Relaxed structures: AuCuFe2Bi2

Films of AuCuFe2Bi2 with (001) faces were cut to different thicknesses. Each has the bulk's composition, and bare surfaces. The in-plane lattice was held at the bulk's, and all atoms relaxed.

AuCuFe2Bi2 (P-4m2), spin-polarized, relaxed in PBE (GPAW):
{"group": "P-4m2", "cell": {"a": 3.865, "c": 7.568}, "sites": [["Au", "1d", 0, 0, 0.5], ["Bi", "2g", 0, 0.5, 0.8545], ["Cu", "1c", 0.5, 0.5, 0.5], ["Fe", "2g", 0, 0.5, 0.2574]]}

The (001) surface of AuCuFe2Bi2 (P-4m2), 7.6 Å film, spin-polarized, relaxed in PBE (GPAW):
6
Lattice="3.8655 0 0 0 3.8655 0 0 0 18.3652" pbc="T T F"
Bi 1.933 0 6.594
Fe 0 1.933 7.398
Au 0 0 9.183
Cu 1.933 1.933 9.183
Fe 1.933 0 10.967
Bi 0 1.933 11.771

The (001) surface of AuCuFe2Bi2 (P-4m2), 15.2 Å film, spin-polarized, relaxed in PBE (GPAW):
12
Lattice="3.8655 0 0 0 3.8655 0 0 0 25.9433" pbc="T T F"
Bi 1.933 0 6.565
Fe 0 1.933 7.37
Au 0 0 9.164
Cu 1.933 1.933 9.159
Fe 1.933 0 10.991
Bi 0 1.933 11.857
Bi 1.933 0 14.086
Fe 0 1.933 14.952
Au 0 0 16.779
Cu 1.933 1.933 16.784
Fe 1.933 0 18.573
Bi 0 1.933 19.378

The (001) surface of AuCuFe2Bi2 (P-4m2), 22.7 Å film, spin-polarized, relaxed in PBE (GPAW):
18
Lattice="3.8655 0 0 0 3.8655 0 0 0 33.5214" pbc="T T F"
Bi 1.933 0 6.567
Fe 0 1.933 7.373
Au 0 0 9.168
Cu 1.933 1.933 9.163
Fe 1.933 0 10.994
Bi 0 1.933 11.858
Bi 1.933 0 14.075
Fe 0 1.933 14.932
Au 0 0 16.761
Cu 1.933 1.933 16.761
Fe 1.933 0 18.589
Bi 0 1.933 19.447
Bi 1.933 0 21.663
Fe 0 1.933 22.528
Au 0 0 24.354
Cu 1.933 1.933 24.358
Fe 1.933 0 26.148
Bi 0 1.933 26.955
